Computed properties of YSc2GaN4 (P2/m)

This crystal was built from YSc2AlN4 (P2/m; itself made from ScN by substitution) by replacing Al by Ga.

Structure relaxed by PBEsol in the program VASP. Also run on that structure: G0W0@PBE (VASP) and all-electron RPBE (Elk). Relaxed separately: the machine-learned potential PET-MAD-S 1.6+D3(BJ).

Computing times, on virtual CPUs of a shared server
Method | k-points | One run
PBEsol (VASP) | 5×8×5 | not given
RPBE (Elk) | 5×8×5 | 7.5 min on 8 CPUs
G0W0@PBE (VASP) | 2×4×2 | not given
PET-MAD-S 1.6+D3(BJ) | n/a | under 1 s on 1 CPU
One run is the wall time to compute the 8-atom cell from scratch, at fixed geometry with those k-points, plus any analysis of its bands, orbitals and charges, which differs between methods.

The G0W0@PBE gap is rough, as its k-mesh is coarse.

Monoclinic, P2/m (No. 10), with a = 5.552 Å, b = 3.198 Å, c = 5.634 Å, β = 110.9°
N 2m (0.750, 0, 0.228), 2n (0.267, 1/2, 0.256)
Ga 1g (1/2, 0, 1/2)
Sc 1a (0, 0, 0), 1e (1/2, 1/2, 0)
Y 1f (0, 1/2, 1/2)

Y has 6 N at 2.31 to 2.35 Å; Sc has 6 N at 2.20 to 2.31 Å; Ga has 6 N at 2.20 to 2.41 Å.

Band gap (eV): PBEsol gives 0.40, G0W0@PBE gives 1.18, RPBE gives 0.55
Formation energy (eV/atom): PBEsol gives −1.450, PET-MAD-S 1.6+D3(BJ) gives −1.637
Volume per atom (Å³): PBEsol gives 11.68, PET-MAD-S 1.6+D3(BJ) gives 11.69
Bulk modulus (GPa): PBEsol gives 191, PET-MAD-S 1.6+D3(BJ) gives 189
Harmonic-mean electron mass (m_e): PBEsol gives 0.209
Harmonic-mean hole mass (m_e): PBEsol gives 0.32
Shear modulus (GPa): PBEsol gives 118, PET-MAD-S 1.6+D3(BJ) gives 122

In PBEsol the gap is direct; the valence edge is mainly N p; the conduction edge is mainly Sc d and Y d.

At 0 K, PBEsol finds it unstable, with imaginary vibration at the zone centre (down to 88i cm⁻¹).